Relaxed structures: SiGe

A uniaxial stress strained SiGe along [001]. Positive strain is tensile. The atoms and the rest of the lattice relaxed, so that the only stress is the imposed one.

SiGe (Pmma), -0.8% uniaxial strain along [001], relaxed in PBEsol (GPAW):
{"group": "Pmma", "cell": {"a": 3.935, "b": 3.944, "c": 5.507}, "sites": [["Ge", "2e", 0.25, 0, 0.6309], ["Si", "2f", 0.25, 0.5, 0.8806]]}

SiGe (Pmma), -1.6% uniaxial strain along [001], relaxed in PBEsol (GPAW):
{"group": "Pmma", "cell": {"a": 3.944, "b": 3.954, "c": 5.463}, "sites": [["Ge", "2e", 0.25, 0, 0.631], ["Si", "2f", 0.25, 0.5, 0.8806]]}

SiGe (Pmma), -2.4% uniaxial strain along [001], relaxed in PBEsol (GPAW):
{"group": "Pmma", "cell": {"a": 3.953, "b": 3.964, "c": 5.419}, "sites": [["Ge", "2e", 0.25, 0, 0.6311], ["Si", "2f", 0.25, 0.5, 0.8807]]}

SiGe (Pmma), -2.4% uniaxial strain along [001], other dimensions held, relaxed in PBEsol (GPAW):
{"group": "Pmma", "cell": {"a": 3.926, "b": 3.935, "c": 5.419}, "sites": [["Ge", "2e", 0.25, 0, 0.631], ["Si", "2f", 0.25, 0.5, 0.8807]]}
